Relaxed structures: Pt2GeSi

Films of Pt2GeSi with (100) faces were cut to different thicknesses. Each has the bulk's composition, and bare surfaces. Indices refer to the conventional cell of the ordered crystal (Pmn21). The in-plane lattice was held at the bulk's, and all atoms relaxed.

The (100) surface of Pt2GeSi (Pmn21), 5.5 Å film, relaxed in PBE (VASP):
12
Lattice="5.8036 0 0 0 6.078 0 0 0 16.6552" pbc="T T F"
Ge 3.274 5.658 6.423
Pt 1.363 1.224 6.692
Pt 4.364 1.827 6.701
Si 0.377 3.401 6.658
Si 5.477 0.477 8.328
Ge 2.618 2.578 8.328
Pt 4.425 4.325 8.328
Pt 1.436 4.867 8.328
Pt 1.363 1.224 9.964
Pt 4.364 1.827 9.954
Si 0.377 3.401 9.997
Ge 3.274 5.658 10.232

The (100) surface of Pt2GeSi (Pmn21), 7.3 Å film, relaxed in PBE (VASP):
16
Lattice="5.8036 0 0 0 6.078 0 0 0 18.4829" pbc="T T F"
Ge 3.285 5.64 6.288
Pt 1.363 1.226 6.732
Pt 4.317 1.818 6.731
Si 0.368 3.376 6.667
Pt 1.406 4.881 8.247
Si 5.443 0.506 8.333
Pt 4.418 4.301 8.254
Ge 2.592 2.564 8.398
Si 0.361 3.545 10.15
Ge 3.212 5.603 10.085
Pt 1.386 1.262 10.229
Pt 4.397 1.842 10.236
Si 5.436 0.337 11.816
Pt 4.441 4.265 11.751
Pt 1.487 4.857 11.751
Ge 2.519 2.601 12.195
